Relaxed structures: BaSi2

In BaSi2, one Si atom in 24 was replaced by Cr, Pd or W. All runs used one cell of 36 atoms, in which the atoms and the lattice relaxed.

Cr substituting for Si in BaSi2 (P6/mmm), 1 in 24, spin-polarized, relaxed in r2SCAN (VASP):
{"group": "R32", "cell": {"a": 14.323, "c": 15.421}, "sites": [["Ba", "9e", 0, 0.3322, 0.5], ["Ba", "9e", 0, 0.8321, 0.5], ["Ba", "18f", 0.0019, 0.8302, 0.1668], ["Cr", "3a", 0, 0, 0], ["Si", "6c", 0, 0, 0.3124], ["Si", "9d", 0, 0.1719, 0], ["Si", "9d", 0, 0.5019, 0], ["Si", "9d", 0, 0.6689, 0], ["Si", "18f", 0.002, 0.1648, 0.3439], ["Si", "18f", 0.0045, 0.4995, 0.339]]}

Cr substituting for Si in BaSi2 (P6/mmm), 1 in 24, spin-polarized, relaxed in PBEsol (VASP):
{"group": "R32", "cell": {"a": 14.238, "c": 15.019}, "sites": [["Ba", "9e", 0, 0.3326, 0.5], ["Ba", "9e", 0, 0.8328, 0.5], ["Ba", "18f", 0.0009, 0.8306, 0.1673], ["Cr", "3a", 0, 0, 0], ["Si", "6c", 0, 0, 0.3175], ["Si", "9d", 0, 0.1681, 0], ["Si", "9d", 0, 0.5019, 0], ["Si", "9d", 0, 0.6692, 0], ["Si", "18f", 0.0021, 0.1658, 0.341], ["Si", "18f", 0.0028, 0.4985, 0.3365]]}

Pd substituting for Si in BaSi2 (P6/mmm), 1 in 24, relaxed in r2SCAN (VASP):
{"group": "R32", "cell": {"a": 14.271, "c": 15.419}, "sites": [["Ba", "9d", 0, 0.331, 0], ["Ba", "9d", 0, 0.8311, 0], ["Ba", "18f", 0.0022, 0.8324, 0.333], ["Pd", "3b", 0, 0, 0.5], ["Si", "6c", 0, 0, 0.1499], ["Si", "9e", 0, 0.1664, 0.5], ["Si", "9e", 0, 0.5043, 0.5], ["Si", "9e", 0, 0.6708, 0.5], ["Si", "18f", 0.0026, 0.4964, 0.8279], ["Si", "18f", 0.003, 0.1663, 0.8204]]}

Pd substituting for Si in BaSi2 (P6/mmm), 1 in 24, relaxed in PBEsol (VASP):
{"group": "R32", "cell": {"a": 14.197, "c": 15.044}, "sites": [["Ba", "9d", 0, 0.3307, 0], ["Ba", "9d", 0, 0.8312, 0], ["Ba", "18f", 0.002, 0.8323, 0.3324], ["Pd", "3b", 0, 0, 0.5], ["Si", "6c", 0, 0, 0.1508], ["Si", "9e", 0, 0.1658, 0.5], ["Si", "9e", 0, 0.5038, 0.5], ["Si", "9e", 0, 0.6706, 0.5], ["Si", "18f", 0.002, 0.4966, 0.8288], ["Si", "18f", 0.0026, 0.1662, 0.822]]}

W substituting for Si in BaSi2 (P6/mmm), 1 in 24, relaxed in r2SCAN (VASP):
{"group": "R32", "cell": {"a": 14.319, "c": 15.473}, "sites": [["Ba", "9d", 0, 0.3298, 0], ["Ba", "9d", 0, 0.8298, 0], ["Ba", "18f", 0.0039, 0.8337, 0.3345], ["Si", "6c", 0, 0, 0.1482], ["Si", "9e", 0, 0.1666, 0.5], ["Si", "9e", 0, 0.5046, 0.5], ["Si", "9e", 0, 0.6706, 0.5], ["Si", "18f", 0.0043, 0.4969, 0.8281], ["Si", "18f", 0.0051, 0.1663, 0.82], ["W", "3b", 0, 0, 0.5]]}

W substituting for Si in BaSi2 (P6/mmm), 1 in 24, relaxed in PBEsol (VASP):
{"group": "R32", "cell": {"a": 14.249, "c": 15.067}, "sites": [["Ba", "9d", 0, 0.3295, 0], ["Ba", "9d", 0, 0.8298, 0], ["Ba", "18f", 0.0036, 0.8341, 0.3344], ["Si", "6c", 0, 0, 0.149], ["Si", "9e", 0, 0.1675, 0.5], ["Si", "9e", 0, 0.5043, 0.5], ["Si", "9e", 0, 0.6707, 0.5], ["Si", "18f", 0.0042, 0.4975, 0.8291], ["Si", "18f", 0.0046, 0.1663, 0.8217], ["W", "3b", 0, 0, 0.5]]}
